Computed properties of HfTa2C3 (Pmmm)

HfTa2C3 was built from ZrTa2C3 (Pmmm; itself made from TaC by substitution) by replacing Zr by Hf.

Method
The geometry is from r2SCAN (VASP, 520 eV cutoff) under symmetry constraints. Values from PBE (VASP) and the machine-learned potential PET-OMAD-S follow a separate relaxation.

Computing times, on virtual CPUs of a shared server
Method | k-points | One run
r2SCAN (VASP) | 10×7×3 | not given
r2SCAN (GPAW) | 10×7×3 | 3.5 min on 8 CPUs
PBE (VASP) | 10×7×3 | not given
PET-OMAD-S | n/a | under 1 s on 1 CPU
One run is the wall time to compute the 12-atom cell from scratch, at fixed geometry with those k-points, plus any analysis of its bands, orbitals and charges, which differs between methods.

The density of states is a broadened average over interpolated bands, and can be 20% or more from the value at the Fermi level itself. The orbitals' densities at the program's own Fermi level add up to more than the r2SCAN density of states. Two such values in three are over 10% too low, and some by half. The formation energy's elemental references include diamond-cubic C.

Structure
{"space_group": "Pmmm (No. 47)", "abc_angstrom": [3.192, 4.518, 9.581], "angles": [90, 90, 90], "sites": [["C", "1e", 0, 0.5, 0], ["C", "2s", 0.5, 0, 0.1675], ["C", "2r", 0, 0.5, 0.3375], ["C", "1d", 0.5, 0, 0.5], ["Hf", "2t", 0.5, 0.5, 0.1692], ["Ta", "1a", 0, 0, 0], ["Ta", "2q", 0, 0, 0.3353], ["Ta", "1h", 0.5, 0.5, 0.5]]}

Properties
Method | Formation energy (eV/atom) | Volume per atom (Å³) | Bulk modulus (GPa) | Density of states within 0.4 eV of E_F (states/eV per atom)
r2SCAN | −0.895 | 11.52 | n/a | 0.26
PBE | −0.785 | 11.60 | n/a | 0.28
PET-OMAD-S | −0.829 | 11.30 | 282 | n/a

It has no band gap in r2SCAN.

Stability
At 0 K, PET-OMAD-S finds no imaginary vibration in a supercell of 48 atoms.